Relaxed structures: WO3

The amount of Ta in WO3 was varied, by putting it in place of one W atom in cells of 36 and 24 atoms. In each cell the atoms and the lattice relaxed.

Ta substituting for W in WO3 (P6/mmm), 11.1% Ta, relaxed in PBE (VASP):
{"group": "C2/m", "cell": {"a": 10.725, "b": 12.988, "c": 8.399, "beta": 106.83}, "sites": [["O", "2c", 0, 0, 0.5], ["O", "4e", 0.25, 0.25, 0], ["O", "4g", 0, 0.2124, 0], ["O", "4i", 0.1701, 0.5, 0.1714], ["O", "8j", 0.0609, 0.3898, 0.8779], ["O", "8j", 0.0838, 0.2495, 0.3329], ["O", "8j", 0.1066, 0.1069, 0.7834], ["O", "8j", 0.1662, 0.2839, 0.6661], ["O", "8j", 0.2256, 0.1076, 0.5456], ["Ta", "2b", 0, 0.5, 0], ["W", "4f", 0.25, 0.25, 0.5], ["W", "4i", 0.1667, 0, 0.6672], ["W", "8j", 0.0829, 0.2505, 0.8339]]}

Ta substituting for W in WO3 (P6/mmm), 16.7% Ta, relaxed in PBE (VASP):
{"group": "Cmmm", "cell": {"a": 7.47, "b": 13.015, "c": 7.718}, "sites": [["O", "4i", 0, 0.215, 0], ["O", "4j", 0, 0.2149, 0.5], ["O", "4l", 0, 0.5, 0.256], ["O", "8m", 0.25, 0.25, 0.2517], ["O", "8p", 0.1833, 0.3904, 0], ["O", "8q", 0.1782, 0.3919, 0.5], ["Ta", "2b", 0, 0.5, 0], ["W", "2c", 0, 0.5, 0.5], ["W", "4e", 0.25, 0.25, 0], ["W", "4f", 0.25, 0.25, 0.5]]}
